Relaxed structures: WMo2Si6

Films of WMo2Si6 with (001) faces were cut to different thicknesses. Each has the bulk's composition, and bare surfaces. Indices refer to the conventional cell of the ordered crystal (C222). On the hexagonal axes of the simpler crystal in which Mo and W aren't told apart, (001) is of the type {0001}. The in-plane lattice was held at the bulk's, and all atoms relaxed.

The (001) surface of WMo2Si6 (C222), 19.8 Å film, relaxed in PBEsol (Quantum ESPRESSO):
27
Lattice="4.5725 -0.0001 0 -2.2833 3.9616 0 0 0 30.5698" pbc="T T F"
Si 0.034 1.349 6.48
Si 2.255 2.613 6.48
Mo 2.286 0 6.7
Si 3.479 0.662 8.707
Si -1.19 3.3 8.707
W 1.145 1.981 8.767
Si 1.128 0.635 10.91
Mo -1.142 1.981 10.929
Si 1.161 3.327 10.91
Mo 2.286 0 13.108
Si -0.002 1.294 13.09
Si 2.291 2.667 13.09
Si 3.449 0.649 15.285
W 1.145 1.981 15.285
Si -1.16 3.312 15.285
Si 1.122 0.645 17.479
Mo -1.142 1.981 17.462
Si 1.167 3.317 17.479
Mo 2.286 0 19.64
Si -0.013 1.295 19.66
Si 2.303 2.667 19.66
W 1.145 1.981 21.803
Si 3.453 0.617 21.862
Si -1.164 3.345 21.862
Mo -1.142 1.981 23.869
Si 1.152 0.703 24.09
Si 1.138 3.259 24.09
